Cs2Al2V2O9 (P-1)

The starting structure is that of Cs2Al2As2O9 (P-1), with As replaced by V.

Method
VASP relaxed the atoms and the lattice in PBE+U, with PBE PAW potentials (O, Al, V_pv, Cs_sv), a 520 eV cutoff, Gaussian smearing of 0.05 eV, U = 3.25 eV on V d and 5×3×3 k-points along the computed cell's own vectors. r2SCAN was run once at that geometry, with no U, from the same starting spins. The spins are collinear and spin–orbit coupling is left out, so no moment has an orbital part. An atom's moment is the part within a sphere round it, so the atoms' moments needn't add up to the cell's.

Computing times, on virtual CPUs of a shared server
Method | k-points | Work | Runs | Total CPU time
PBE+U (VASP) | 5×3×3 | 1 cell of 15 atoms, relaxed | 18 | 2.6 h
r2SCAN (VASP) | 5×3×3 | 1 cell of 15 atoms, fixed geometry | 1 | 42 min
A total includes any relaxation, mostly from another method's geometry, and further runs for band edges, spin states, other properties or references, whose cells and meshes can differ.

The PBE+U formation energy is against the pure elements, each relaxed by the same method but with no U on V. It includes the fitted corrections of Wang et al. (2021) that the Materials Project uses: −0.687 eV for each O and −1.700 eV for each V. In a test on known compounds, such values lay typically 0.05 eV per atom from measured enthalpies, and over 0.18 in one case of ten. It doesn't show whether the crystal is stable against other compounds.

Results
Property | Method and value
Net spin moment of the 15-atom cell | PBE+U gives 0.00 μB, r2SCAN gives 0.00 μB
Formation energy | PBE+U gives −2.769 eV/atom
Volume | PBE+U gives 19.37 Å³ per atom

In PBE+U the state given has no atom with a moment of 0.1 μB or more, and a gap at the computed k-points. Its spins started with sizes of 3 μB on V. The crystal was first relaxed from a start with parallel spins, and one other pattern of signs was then tried at that geometry. That ended with much the same moments as the first. An order that wasn't tried may lie lower. The relaxation kept the symmetry of the atoms and their starting spins. Any distortions of under 0.02 Å were then averaged out.

Structure
The crystal is triclinic, P-1 (No. 2), with a = 5.340 Å, b = 7.722 Å, c = 8.148 Å, α = 70.3°, β = 71.0°, γ = 71.3°. These and the sites are of the conventional cell, and the computed one has 15 atoms.

Element | Site | Position | Spin moment in PBE+U (μB) | Spin moment in r2SCAN (μB)
O | 2i | 0.0788, 0.2641, 0.2632 | 0.00 | 0.00
O | 2i | 0.8031, 0.2013, 0.0614 | 0.00 | 0.00
O | 2i | 0.5182, 0.2510, 0.4046 | 0.00 | 0.00
O | 2i | 0.0716, 0.0971, 0.6417 | 0.00 | 0.00
O | 1g | 0, 1/2, 1/2 | 0.00 | 0.00
Al | 2i | 0.1582, 0.2855, 0.4513 | 0.00 | 0.00
V | 2i | 0.8303, 0.1513, 0.2706 | 0.00 | 0.00
Cs | 2i | 0.6004, 0.6994, 0.1713 | 0.00 | 0.00